Relaxed structures: Sc3VO4Br4

Hydrostatic pressure was applied to Sc3VO4Br4. The atoms and the lattice relaxed at each pressure.

Sc3VO4Br4 (Fmm2), spin-polarized, relaxed in vdW-DF2 (VASP):
{"group": "Fmm2", "cell": {"a": 7.233, "b": 7.94, "c": 17.702}, "sites": [["Br", "8c", 0, 0.2496, 0.1666], ["Br", "8d", 0.2413, 0, 0.8366], ["O", "8c", 0, 0.2424, 0.9815], ["O", "8d", 0.2459, 0, 0.5163], ["Sc", "4a", 0, 0, 0.4469], ["Sc", "8b", 0.25, 0.25, 0.0526], ["V", "4a", 0, 0, 0.9459]]}

Sc3VO4Br4 (Fmm2), spin-polarized, relaxed in HSE06+D3(BJ) (our DFT code):
{"group": "Fmm2", "cell": {"a": 6.984, "b": 7.725, "c": 16.947}, "sites": [["Br", "8c", 0, 0.25, 0.1698], ["Br", "8d", 0.2405, 0, 0.8338], ["O", "8c", 0, 0.2436, 0.9814], ["O", "8d", 0.249, 0, 0.5159], ["Sc", "4a", 0, 0, 0.4454], ["Sc", "8b", 0.25, 0.25, 0.0535], ["V", "4a", 0, 0, 0.9457]]}

Sc3VO4Br4 (Fmm2), at 1.5 GPa, spin-polarized, relaxed in r2SCAN+D3(BJ) (our DFT code):
{"group": "Fmm2", "cell": {"a": 7.002, "b": 7.739, "c": 16.693}, "sites": [["Br", "8c", 0, 0.249, 0.1724], ["Br", "8d", 0.2406, 0, 0.8313], ["O", "8c", 0, 0.2433, 0.9808], ["O", "8d", 0.2483, 0, 0.5165], ["Sc", "4a", 0, 0, 0.4446], ["Sc", "8b", 0.25, 0.25, 0.0545], ["V", "4a", 0, 0, 0.9445]]}

Sc3VO4Br4 (Fmm2), at 1.5 GPa, spin-polarized, relaxed in rVV10 (our DFT code):
{"group": "Fmm2", "cell": {"a": 7.078, "b": 7.812, "c": 16.688}, "sites": [["Br", "8c", 0, 0.248, 0.1743], ["Br", "8d", 0.2405, 0, 0.8294], ["O", "8c", 0, 0.243, 0.9801], ["O", "8d", 0.247, 0, 0.5173], ["Sc", "4a", 0, 0, 0.4442], ["Sc", "8b", 0.25, 0.25, 0.0551], ["V", "4a", 0, 0, 0.9435]]}

Sc3VO4Br4 (Fmm2), at 1.5 GPa, spin-polarized, relaxed in vdW-DF2 (VASP):
{"group": "Fmm2", "cell": {"a": 7.191, "b": 7.902, "c": 17.134}, "sites": [["Br", "8c", 0, 0.2486, 0.1714], ["Br", "8d", 0.2415, 0, 0.8319], ["O", "8c", 0, 0.2426, 0.9806], ["O", "8d", 0.2462, 0, 0.5171], ["Sc", "4a", 0, 0, 0.4451], ["Sc", "8b", 0.25, 0.25, 0.0544], ["V", "4a", 0, 0, 0.9442]]}

Sc3VO4Br4 (Fmm2), at 1.5 GPa, spin-polarized, relaxed in r2SCAN+D3(BJ)-ATM (our DFT code):
{"group": "Fmm2", "cell": {"a": 7.007, "b": 7.744, "c": 16.76}, "sites": [["Br", "8c", 0, 0.2492, 0.1718], ["Br", "8d", 0.2406, 0, 0.8319], ["O", "8c", 0, 0.2433, 0.9809], ["O", "8d", 0.2483, 0, 0.5164], ["Sc", "4a", 0, 0, 0.4448], ["Sc", "8b", 0.25, 0.25, 0.0542], ["V", "4a", 0, 0, 0.9447]]}

Sc3VO4Br4 (Fmm2), at 1.5 GPa, spin-polarized, relaxed in HSE06+D3(BJ) (our DFT code):
{"group": "Fmm2", "cell": {"a": 6.951, "b": 7.692, "c": 16.494}, "sites": [["Br", "8c", 0, 0.2489, 0.1739], ["Br", "8d", 0.2406, 0, 0.8298], ["O", "8c", 0, 0.2437, 0.9807], ["O", "8d", 0.2491, 0, 0.5166], ["Sc", "4a", 0, 0, 0.4439], ["Sc", "8b", 0.25, 0.25, 0.055], ["V", "4a", 0, 0, 0.9442]]}

Sc3VO4Br4 (Fmm2), at 3 GPa, spin-polarized, relaxed in r2SCAN+D3(BJ) (our DFT code):
{"group": "Fmm2", "cell": {"a": 6.971, "b": 7.709, "c": 16.368}, "sites": [["Br", "8c", 0, 0.2481, 0.1752], ["Br", "8d", 0.2407, 0, 0.8285], ["O", "8c", 0, 0.2434, 0.9802], ["O", "8d", 0.2485, 0, 0.517], ["Sc", "4a", 0, 0, 0.4435], ["Sc", "8b", 0.25, 0.25, 0.0555], ["V", "4a", 0, 0, 0.9435]]}

Sc3VO4Br4 (Fmm2), at 3 GPa, spin-polarized, relaxed in rVV10 (our DFT code):
{"group": "Fmm2", "cell": {"a": 7.043, "b": 7.783, "c": 16.379}, "sites": [["Br", "8c", 0, 0.247, 0.1769], ["Br", "8d", 0.2406, 0, 0.8269], ["O", "8c", 0, 0.2431, 0.9794], ["O", "8d", 0.2473, 0, 0.5179], ["Sc", "4a", 0, 0, 0.4431], ["Sc", "8b", 0.25, 0.25, 0.0561], ["V", "4a", 0, 0, 0.9426]]}

Sc3VO4Br4 (Fmm2), at 3 GPa, spin-polarized, relaxed in vdW-DF2 (VASP):
{"group": "Fmm2", "cell": {"a": 7.154, "b": 7.869, "c": 16.772}, "sites": [["Br", "8c", 0, 0.2479, 0.1744], ["Br", "8d", 0.2415, 0, 0.829], ["O", "8c", 0, 0.2428, 0.9799], ["O", "8d", 0.2465, 0, 0.5177], ["Sc", "4a", 0, 0, 0.4439], ["Sc", "8b", 0.25, 0.25, 0.0555], ["V", "4a", 0, 0, 0.9431]]}

Sc3VO4Br4 (Fmm2), at 3 GPa, spin-polarized, relaxed in r2SCAN+D3(BJ)-ATM (our DFT code):
{"group": "Fmm2", "cell": {"a": 6.975, "b": 7.713, "c": 16.42}, "sites": [["Br", "8c", 0, 0.2482, 0.1748], ["Br", "8d", 0.2407, 0, 0.829], ["O", "8c", 0, 0.2434, 0.9803], ["O", "8d", 0.2485, 0, 0.5169], ["Sc", "4a", 0, 0, 0.4437], ["Sc", "8b", 0.25, 0.25, 0.0554], ["V", "4a", 0, 0, 0.9436]]}

Sc3VO4Br4 (Fmm2), at 3 GPa, spin-polarized, relaxed in HSE06+D3(BJ) (our DFT code):
{"group": "Fmm2", "cell": {"a": 6.921, "b": 7.664, "c": 16.191}, "sites": [["Br", "8c", 0, 0.2479, 0.1766], ["Br", "8d", 0.2407, 0, 0.8272], ["O", "8c", 0, 0.2438, 0.9801], ["O", "8d", 0.2492, 0, 0.5171], ["Sc", "4a", 0, 0, 0.4428], ["Sc", "8b", 0.25, 0.25, 0.056], ["V", "4a", 0, 0, 0.9432]]}

Sc3VO4Br4 (Fmm2), at 6 GPa, spin-polarized, relaxed in r2SCAN+D3(BJ) (our DFT code):
{"group": "Fmm2", "cell": {"a": 6.913, "b": 7.658, "c": 15.919}, "sites": [["Br", "8c", 0, 0.2465, 0.179], ["Br", "8d", 0.2407, 0, 0.8249], ["O", "8c", 0, 0.2436, 0.9792], ["O", "8d", 0.2487, 0, 0.5179], ["Sc", "4a", 0, 0, 0.442], ["Sc", "8b", 0.25, 0.25, 0.057], ["V", "4a", 0, 0, 0.942]]}

Sc3VO4Br4 (Fmm2), at 6 GPa, spin-polarized, relaxed in rVV10 (our DFT code):
{"group": "Fmm2", "cell": {"a": 6.981, "b": 7.734, "c": 15.939}, "sites": [["Br", "8c", 0, 0.2454, 0.1804], ["Br", "8d", 0.2406, 0, 0.8234], ["O", "8c", 0, 0.2434, 0.9784], ["O", "8d", 0.2476, 0, 0.5188], ["Sc", "4a", 0, 0, 0.4417], ["Sc", "8b", 0.25, 0.25, 0.0574], ["V", "4a", 0, 0, 0.9413]]}

Sc3VO4Br4 (Fmm2), at 6 GPa, spin-polarized, relaxed in vdW-DF2 (VASP):
{"group": "Fmm2", "cell": {"a": 7.087, "b": 7.815, "c": 16.274}, "sites": [["Br", "8c", 0, 0.2466, 0.1784], ["Br", "8d", 0.2416, 0, 0.8252], ["O", "8c", 0, 0.2431, 0.9788], ["O", "8d", 0.247, 0, 0.5186], ["Sc", "4a", 0, 0, 0.4423], ["Sc", "8b", 0.25, 0.25, 0.057], ["V", "4a", 0, 0, 0.9416]]}

Sc3VO4Br4 (Fmm2), at 6 GPa, spin-polarized, relaxed in r2SCAN+D3(BJ)-ATM (our DFT code):
{"group": "Fmm2", "cell": {"a": 6.918, "b": 7.663, "c": 15.958}, "sites": [["Br", "8c", 0, 0.2466, 0.1787], ["Br", "8d", 0.2407, 0, 0.8252], ["O", "8c", 0, 0.2436, 0.9793], ["O", "8d", 0.2487, 0, 0.5178], ["Sc", "4a", 0, 0, 0.4421], ["Sc", "8b", 0.25, 0.25, 0.0569], ["V", "4a", 0, 0, 0.9422]]}

Sc3VO4Br4 (Fmm2), at 6 GPa, spin-polarized, relaxed in HSE06+D3(BJ) (our DFT code):
{"group": "Fmm2", "cell": {"a": 6.865, "b": 7.617, "c": 15.757}, "sites": [["Br", "8c", 0, 0.2463, 0.1802], ["Br", "8d", 0.2407, 0, 0.8237], ["O", "8c", 0, 0.244, 0.9792], ["O", "8d", 0.2494, 0, 0.5179], ["Sc", "4a", 0, 0, 0.4414], ["Sc", "8b", 0.25, 0.25, 0.0574], ["V", "4a", 0, 0, 0.9418]]}
